Computed properties of Ag4IrNiAl6 (P4mm)

This crystal was built from Ru4IrNiAl6 (P4mm; itself made from RuAl by substitution) by replacing Ru by Ag.

Our DFT code relaxed the cell in r2SCAN, with our DFT code's soft PAW datasets, plane waves to 500 eV, Gaussian smearing of 0.1 eV. That geometry also served for the hybrid HSE06 (our DFT code) and the hybrid HISS (our DFT code). A copy was also relaxed with the machine-learned potential SevenNet-l3i5.

Computing times, on virtual CPUs of a shared AMD EPYC server
Method | k-points | One run
r2SCAN (our DFT code) | 11×11×2 | 89 s on 1 CPU
r2SCAN (VASP) | 11×11×2 | not given
MS-B86bl (VASP) | 11×11×2 | not given
r2SCAN+rVV10 (our DFT code) | 11×11×2 | 71 s on 1 CPU
HSE06 (our DFT code) | 10×10×2 | 78 s on 6 CPUs
HISS (our DFT code) | 10×10×2 | 64 s on 6 CPUs
SevenNet-l3i5 | n/a | under 1 s on 1 CPU
One run is the wall time to compute the 12-atom cell from scratch, at fixed geometry with those k-points, plus any analysis of its bands, orbitals and charges, which differs between methods.

The cell's proportions changed by 26% as it relaxed. The properties listed below are for a state with no moment on Ni. HSE06 tends to make a metal's bands too wide and its moments too large, so a GGA is often nearer to measurement. HISS tends to make a metal's bands too wide and its moments too large, so a GGA is often nearer to measurement. HISS is a doubly range-separated hybrid on PBE, with exact exchange only at middle range. The density of states is a broadened average over interpolated bands, and can be 20% or more from the value at the Fermi level itself.

The crystal is tetragonal (P4mm). Its primitive cell in fractional coordinates:
a, b, c = 2.882, 2.882, 21.839 Å; α, β, γ = 90°, 90°, 90°
Al 0 0 0.0199
Al 0 0 0.1661
Al 0 0 0.3466
Al 0 0 0.4754
Al 0 0 0.6549
Al 0 0 0.8373
Ni 0.5 0.5 0.4103
Ag 0.5 0.5 0.2576
Ag 0.5 0.5 0.565
Ag 0.5 0.5 0.7455
Ag 0.5 0.5 0.9278
Ir 0.5 0.5 0.0937

Formation energy (eV/atom): r2SCAN gives −0.271, SevenNet-l3i5 gives −0.354
Volume per atom (Å³): r2SCAN gives 15.12, SevenNet-l3i5 gives 15.45
Bulk modulus (GPa): SevenNet-l3i5 gives 109
Density of states within 0.4 eV of E_F (states/eV per atom): r2SCAN gives 0.30, HSE06 gives 0.25, HISS gives 0.23

It has no band gap in r2SCAN. It has none in HSE06 or HISS either.

At 0 K, SevenNet-l3i5 finds it unstable, with imaginary vibration in a supercell of 48 atoms (down to 40i cm⁻¹).